Relaxed structures: ZrTi5C6

In ZrTi5C6, every Ti atom was replaced by V, Nb or Mo. Each began in the structure of ZrTi5C6, and the atoms and the lattice relaxed within its symmetry.

ZrTi5C6 (P4/mmm), relaxed in PBEsol:
{"group": "P4/mmm", "cell": {"a": 3.095, "c": 13.061}, "sites": [["C", "1b", 0, 0, 0.5], ["C", "1c", 0.5, 0.5, 0], ["C", "2g", 0, 0, 0.1634], ["C", "2h", 0.5, 0.5, 0.3247], ["Ti", "1a", 0, 0, 0], ["Ti", "2g", 0, 0, 0.3254], ["Ti", "2h", 0.5, 0.5, 0.1627], ["Zr", "1d", 0.5, 0.5, 0.5]]}

ZrV5C6 (P4/mmm), relaxed in r2SCAN:
{"group": "P4/mmm", "cell": {"a": 3.024, "c": 12.709}, "sites": [["C", "1b", 0, 0, 0.5], ["C", "1c", 0.5, 0.5, 0], ["C", "2g", 0, 0, 0.1616], ["C", "2h", 0.5, 0.5, 0.3203], ["V", "1a", 0, 0, 0], ["V", "2g", 0, 0, 0.3203], ["V", "2h", 0.5, 0.5, 0.1607], ["Zr", "1d", 0.5, 0.5, 0.5]]}

ZrNb5C6 (P4/mmm), relaxed in r2SCAN:
{"group": "P4/mmm", "cell": {"a": 3.197, "c": 13.529}, "sites": [["C", "1b", 0, 0, 0.5], ["C", "1c", 0.5, 0.5, 0], ["C", "2g", 0, 0, 0.1655], ["C", "2h", 0.5, 0.5, 0.3292], ["Nb", "1a", 0, 0, 0], ["Nb", "2g", 0, 0, 0.3307], ["Nb", "2h", 0.5, 0.5, 0.1651], ["Zr", "1d", 0.5, 0.5, 0.5]]}

ZrMo5C6 (P4/mmm), unstable to distortion according to a learned potential, relaxed in r2SCAN:
{"group": "P4/mmm", "cell": {"a": 3.126, "c": 13.203}, "sites": [["C", "1b", 0, 0, 0.5], ["C", "1c", 0.5, 0.5, 0], ["C", "2g", 0, 0, 0.1648], ["C", "2h", 0.5, 0.5, 0.3268], ["Mo", "1a", 0, 0, 0], ["Mo", "2g", 0, 0, 0.3293], ["Mo", "2h", 0.5, 0.5, 0.1635], ["Zr", "1d", 0.5, 0.5, 0.5]]}

ZrV5C6 (P4/mmm), held on the lattice of ZrTi5C6, relaxed in PBEsol:
{"group": "P4/mmm", "cell": {"a": 3.095, "c": 13.062}, "sites": [["C", "1b", 0, 0, 0.5], ["C", "1c", 0.5, 0.5, 0], ["C", "2g", 0, 0, 0.1606], ["C", "2h", 0.5, 0.5, 0.3182], ["V", "1a", 0, 0, 0], ["V", "2g", 0, 0, 0.3164], ["V", "2h", 0.5, 0.5, 0.1597], ["Zr", "1d", 0.5, 0.5, 0.5]]}

ZrV5C6 (P4/mmm), held on the lattice of ZrTi5C6, relaxed in r2SCAN:
{"group": "P4/mmm", "cell": {"a": 3.121, "c": 13.169}, "sites": [["C", "1b", 0, 0, 0.5], ["C", "1c", 0.5, 0.5, 0], ["C", "2g", 0, 0, 0.1598], ["C", "2h", 0.5, 0.5, 0.3164], ["V", "1a", 0, 0, 0], ["V", "2g", 0, 0, 0.3128], ["V", "2h", 0.5, 0.5, 0.1585], ["Zr", "1d", 0.5, 0.5, 0.5]]}
